Relaxed structures: Sn2Ge3S2Te3

A uniaxial stress strained Sn2Ge3S2Te3 along [010]. Positive strain is tensile. Indices refer to the conventional cell of the ordered crystal (Cm). On the hexagonal axes of the simpler crystal in which S and Ge aren't told apart, [010] is of the type <11-20>. The atoms and the rest of the lattice relaxed, so that the only stress is the imposed one.

Sn2Ge3S2Te3 (Cm), relaxed in r2SCAN (VASP):
{"group": "Cm", "cell": {"a": 7.741, "b": 4.161, "c": 16.968, "beta": 95.77}, "sites": [["Ge", "2a", 0.213, 0, 0.5982], ["Ge", "2a", 0.3203, 0.5, 0.3943], ["Ge", "2a", 0.4275, 0, 0.1897], ["S", "2a", 0.1461, 0.5, 0.0956], ["S", "2a", 0.2442, 0, 0.904], ["Sn", "2a", 0.0008, 0, 0.0081], ["Sn", "2a", 0.0996, 0.5, 0.816], ["Te", "2a", 0.072, 0, 0.2868], ["Te", "2a", 0.3615, 0.5, 0.6951], ["Te", "2a", 0.4681, 0, 0.4911]]}

Sn2Ge3S2Te3 (Cm), relaxed in LDA (CP2K):
{"group": "Cm", "cell": {"a": 7.299, "b": 4.11, "c": 16.776, "beta": 97.17}, "sites": [["Ge", "2a", 0.2016, 0, 0.5981], ["Ge", "2a", 0.3066, 0.5, 0.3923], ["Ge", "2a", 0.4119, 0, 0.1859], ["S", "2a", 0.1603, 0.5, 0.0973], ["S", "2a", 0.2621, 0, 0.9067], ["Sn", "2a", 0.0984, 0.5, 0.8175], ["Sn", "2a", 0.4992, 0.5, 0.0083], ["Te", "2a", 0.0719, 0, 0.2852], ["Te", "2a", 0.3696, 0.5, 0.6965], ["Te", "2a", 0.4715, 0, 0.4912]]}

Sn2Ge3S2Te3 (Cm), -0.8% uniaxial strain along [010], relaxed in r2SCAN (VASP):
{"group": "Cm", "cell": {"a": 7.758, "b": 4.127, "c": 17.035, "beta": 95.38}, "sites": [["Ge", "2a", 0.213, 0, 0.5985], ["Ge", "2a", 0.3205, 0.5, 0.3946], ["Ge", "2a", 0.4272, 0, 0.1901], ["S", "2a", 0.1462, 0.5, 0.0954], ["S", "2a", 0.244, 0, 0.9036], ["Sn", "2a", 0.0008, 0, 0.0084], ["Sn", "2a", 0.0997, 0.5, 0.8161], ["Te", "2a", 0.0721, 0, 0.2867], ["Te", "2a", 0.3614, 0.5, 0.6948], ["Te", "2a", 0.468, 0, 0.4909]]}

Sn2Ge3S2Te3 (Cm), -0.8% uniaxial strain along [010], relaxed in PBEsol (GPAW):
{"group": "Cm", "cell": {"a": 7.26, "b": 4.093, "c": 16.981, "beta": 97.03}, "sites": [["Ge", "2a", 0.1968, 0, 0.5978], ["Ge", "2a", 0.3023, 0.5, 0.3933], ["Ge", "2a", 0.4067, 0, 0.1878], ["S", "2a", 0.166, 0.5, 0.0976], ["S", "2a", 0.2672, 0, 0.9057], ["Sn", "2a", 0.0954, 0.5, 0.8174], ["Sn", "2a", 0.4964, 0.5, 0.0095], ["Te", "2a", 0.0752, 0, 0.2854], ["Te", "2a", 0.3724, 0.5, 0.6943], ["Te", "2a", 0.4746, 0, 0.4904]]}

Sn2Ge3S2Te3 (Cm), -0.8% uniaxial strain along [010], relaxed in LDA (CP2K):
{"group": "Cm", "cell": {"a": 7.312, "b": 4.076, "c": 16.827, "beta": 96.87}, "sites": [["Ge", "2a", 0.2016, 0, 0.5982], ["Ge", "2a", 0.3064, 0.5, 0.3925], ["Ge", "2a", 0.4115, 0, 0.1862], ["S", "2a", 0.1605, 0.5, 0.0972], ["S", "2a", 0.2623, 0, 0.9065], ["Sn", "2a", 0.0988, 0.5, 0.8175], ["Sn", "2a", 0.4993, 0.5, 0.0084], ["Te", "2a", 0.0718, 0, 0.2851], ["Te", "2a", 0.3695, 0.5, 0.6962], ["Te", "2a", 0.4713, 0, 0.491]]}

Sn2Ge3S2Te3 (Cm), -1.6% uniaxial strain along [010], relaxed in r2SCAN (VASP):
{"group": "Cm", "cell": {"a": 7.779, "b": 4.094, "c": 17.095, "beta": 94.99}, "sites": [["Ge", "2a", 0.2132, 0, 0.5987], ["Ge", "2a", 0.3208, 0.5, 0.395], ["Ge", "2a", 0.4272, 0, 0.1906], ["S", "2a", 0.146, 0.5, 0.0951], ["S", "2a", 0.2436, 0, 0.9031], ["Sn", "2a", 0.0007, 0, 0.0086], ["Sn", "2a", 0.0998, 0.5, 0.8162], ["Te", "2a", 0.0722, 0, 0.2866], ["Te", "2a", 0.3613, 0.5, 0.6944], ["Te", "2a", 0.4681, 0, 0.4907]]}

Sn2Ge3S2Te3 (Cm), -1.6% uniaxial strain along [010], relaxed in PBEsol (GPAW):
{"group": "Cm", "cell": {"a": 7.268, "b": 4.06, "c": 17.044, "beta": 96.72}, "sites": [["Ge", "2a", 0.1966, 0, 0.5981], ["Ge", "2a", 0.3018, 0.5, 0.3937], ["Ge", "2a", 0.4055, 0, 0.1883], ["S", "2a", 0.1667, 0.5, 0.0973], ["S", "2a", 0.2678, 0, 0.9051], ["Sn", "2a", 0.0956, 0.5, 0.8176], ["Sn", "2a", 0.4963, 0.5, 0.0099], ["Te", "2a", 0.0753, 0, 0.2852], ["Te", "2a", 0.3726, 0.5, 0.6938], ["Te", "2a", 0.4748, 0, 0.49]]}

Sn2Ge3S2Te3 (Cm), -1.6% uniaxial strain along [010], relaxed in LDA (CP2K):
{"group": "Cm", "cell": {"a": 7.324, "b": 4.043, "c": 16.886, "beta": 96.57}, "sites": [["Ge", "2a", 0.2015, 0, 0.5984], ["Ge", "2a", 0.3063, 0.5, 0.3928], ["Ge", "2a", 0.4112, 0, 0.1865], ["S", "2a", 0.1608, 0.5, 0.0971], ["S", "2a", 0.2625, 0, 0.9062], ["Sn", "2a", 0.0991, 0.5, 0.8176], ["Sn", "2a", 0.4995, 0.5, 0.0086], ["Te", "2a", 0.0716, 0, 0.285], ["Te", "2a", 0.3694, 0.5, 0.6959], ["Te", "2a", 0.4712, 0, 0.4908]]}

Sn2Ge3S2Te3 (Cm), -2.4% uniaxial strain along [010], relaxed in r2SCAN (VASP):
{"group": "Cm", "cell": {"a": 7.784, "b": 4.061, "c": 17.183, "beta": 94.57}, "sites": [["Ge", "2a", 0.2129, 0, 0.5991], ["Ge", "2a", 0.3207, 0.5, 0.3956], ["Ge", "2a", 0.4269, 0, 0.1913], ["S", "2a", 0.1463, 0.5, 0.0948], ["S", "2a", 0.2438, 0, 0.9024], ["Sn", "2a", 0.0006, 0, 0.0089], ["Sn", "2a", 0.0997, 0.5, 0.8162], ["Te", "2a", 0.0725, 0, 0.2864], ["Te", "2a", 0.3614, 0.5, 0.6938], ["Te", "2a", 0.4682, 0, 0.4904]]}

Sn2Ge3S2Te3 (Cm), -2.4% uniaxial strain along [010], relaxed in PBEsol (GPAW):
{"group": "Cm", "cell": {"a": 7.269, "b": 4.027, "c": 17.121, "beta": 96.43}, "sites": [["Ge", "2a", 0.1962, 0, 0.5984], ["Ge", "2a", 0.301, 0.5, 0.3942], ["Ge", "2a", 0.4039, 0, 0.1889], ["S", "2a", 0.1676, 0.5, 0.097], ["S", "2a", 0.2686, 0, 0.9046], ["Sn", "2a", 0.0959, 0.5, 0.8178], ["Sn", "2a", 0.4961, 0.5, 0.0103], ["Te", "2a", 0.0755, 0, 0.2849], ["Te", "2a", 0.3731, 0.5, 0.6933], ["Te", "2a", 0.4751, 0, 0.4896]]}

Sn2Ge3S2Te3 (Cm), -2.4% uniaxial strain along [010], relaxed in LDA (CP2K):
{"group": "Cm", "cell": {"a": 7.331, "b": 4.01, "c": 16.953, "beta": 96.23}, "sites": [["Ge", "2a", 0.2015, 0, 0.5988], ["Ge", "2a", 0.306, 0.5, 0.3933], ["Ge", "2a", 0.4103, 0, 0.1871], ["S", "2a", 0.1611, 0.5, 0.0968], ["S", "2a", 0.2628, 0, 0.9057], ["Sn", "2a", 0.0994, 0.5, 0.8178], ["Sn", "2a", 0.4995, 0.5, 0.009], ["Te", "2a", 0.0716, 0, 0.2847], ["Te", "2a", 0.3696, 0.5, 0.6954], ["Te", "2a", 0.4712, 0, 0.4905]]}

Sn2Ge3S2Te3 (Cm), -2.4% uniaxial strain along [010], other dimensions held, relaxed in r2SCAN (VASP):
{"group": "Cm", "cell": {"a": 7.737, "b": 4.061, "c": 16.974, "beta": 95.75}, "sites": [["Ge", "2a", 0.2114, 0, 0.5979], ["Ge", "2a", 0.3186, 0.5, 0.3939], ["Ge", "2a", 0.4248, 0, 0.1891], ["S", "2a", 0.1485, 0.5, 0.0962], ["S", "2a", 0.247, 0, 0.9045], ["Sn", "2a", 0.0004, 0, 0.0082], ["Sn", "2a", 0.1002, 0.5, 0.816], ["Te", "2a", 0.0714, 0, 0.2868], ["Te", "2a", 0.3624, 0.5, 0.6952], ["Te", "2a", 0.4682, 0, 0.4912]]}

Sn2Ge3S2Te3 (Cm), -2.4% uniaxial strain along [010], other dimensions held, relaxed in PBEsol (GPAW):
{"group": "Cm", "cell": {"a": 7.254, "b": 4.027, "c": 16.921, "beta": 97.31}, "sites": [["Ge", "2a", 0.1961, 0, 0.5972], ["Ge", "2a", 0.2997, 0.5, 0.3924], ["Ge", "2a", 0.4019, 0, 0.1867], ["S", "2a", 0.1683, 0.5, 0.0985], ["S", "2a", 0.2704, 0, 0.9068], ["Sn", "2a", 0.0968, 0.5, 0.8172], ["Sn", "2a", 0.4957, 0.5, 0.0092], ["Te", "2a", 0.0746, 0, 0.2854], ["Te", "2a", 0.3744, 0.5, 0.6948], ["Te", "2a", 0.4751, 0, 0.4906]]}

Sn2Ge3S2Te3 (Cm), -2.4% uniaxial strain along [010], other dimensions held, relaxed in LDA (CP2K):
{"group": "Cm", "cell": {"a": 7.302, "b": 4.01, "c": 16.776, "beta": 97.16}, "sites": [["Ge", "2a", 0.2008, 0, 0.5977], ["Ge", "2a", 0.3043, 0.5, 0.3918], ["Ge", "2a", 0.4082, 0, 0.1853], ["S", "2a", 0.1624, 0.5, 0.0981], ["S", "2a", 0.2649, 0, 0.9074], ["Sn", "2a", 0.0998, 0.5, 0.8173], ["Sn", "2a", 0.4991, 0.5, 0.0081], ["Te", "2a", 0.0711, 0, 0.2852], ["Te", "2a", 0.3709, 0.5, 0.6967], ["Te", "2a", 0.4715, 0, 0.4913]]}
